Magnetic moments of CdCrO3 (Pnma)

The starting structure is that of CdVO3 (Pnma), with V replaced by Cr.

VASP relaxed the atoms and the lattice in PBE+U, with PBE PAW potentials (O, Cr_pv, Cd), a 520 eV cutoff, Gaussian smearing of 0.05 eV, U = 3.7 eV on Cr d and 2×6×4 k-points along the computed cell's own vectors. r2SCAN was run once at that geometry, with no U, from the same starting spins. Its potential for Cr has the 3p shell in the core. The spins are collinear and spin–orbit coupling is left out, so no moment has an orbital part. An atom's moment is the part within a sphere round it, so the atoms' moments needn't add up to the cell's. In a test, such moments on V to Ni lay typically 0.2 to 0.4 μB from measured ordered moments. In a test, a search of spin orders like the one below ended with antiparallel spins for three in four known antiferromagnets, and with parallel ones for seven in eight ferromagnets.

Computing times, on virtual CPUs of a shared Intel Xeon server
Method | k-points | Work | Runs | Total CPU time
PBE+U (VASP) | 2×6×4 | 1 cell of 20 atoms, relaxed | 5 | 2.1 h
r2SCAN (VASP) | 2×6×4 | 1 cell of 20 atoms, fixed geometry | 1 | 57 min
A total includes any relaxation, mostly from another method's geometry, and further runs for band edges, spin states, other properties or references, whose cells and meshes can differ.

The PBE+U formation energy is against the pure elements, each relaxed by the same method but with no U on Cr. It includes the fitted corrections of Wang et al. (2021) that the Materials Project uses: −0.687 eV for each O and −1.999 eV for each Cr. In a test on known compounds, such values lay typically 0.05 eV per atom from measured enthalpies, and over 0.18 in one case of ten. It doesn't show whether the crystal is stable against other compounds.

The crystal is orthorhombic, Pnma (No. 62), with a = 13.590 Å, b = 3.816 Å, c = 5.277 Å. These and the sites are of the conventional cell, and the computed one has 20 atoms.

Element | Site | Position | Spin moment in PBE+U (μB) | Spin moment in r2SCAN (μB)
O | 4c | 0.1886, 1/4, 0.8657 | −0.05 | −0.03
O | 4c | 0.1094, 1/4, 0.3885 | −0.07 | −0.04
O | 4c | 0.0568, 3/4, 0.0097 | −0.05 | −0.03
Cr | 4c | 0.0795, 1/4, 0.0670 | 2.12 | 2.01
Cd | 4c | 0.3317, 1/4, 0.0973 | 0.02 | 0.02

Property | Method and value
Net spin moment of the 20-atom cell | PBE+U gives 8.00 μB, r2SCAN gives 8.00 μB
Formation energy | PBE+U gives −1.750 eV/atom
Volume | PBE+U gives 13.68 Å³ per atom

In PBE+U the state given has parallel spins, and a gap at the computed k-points. Its spins started with sizes of 4 μB on Cr. The crystal was first relaxed from a start with parallel spins, and two other patterns of signs were then tried at that geometry. The first state is the one given. The nearest other had antiparallel spins that cancel, and lay 2 meV per atom of Cr above it. So small a difference leaves the true order open. The relaxation kept the symmetry of the atoms and their starting spins. Any distortions of under 0.02 Å were then averaged out.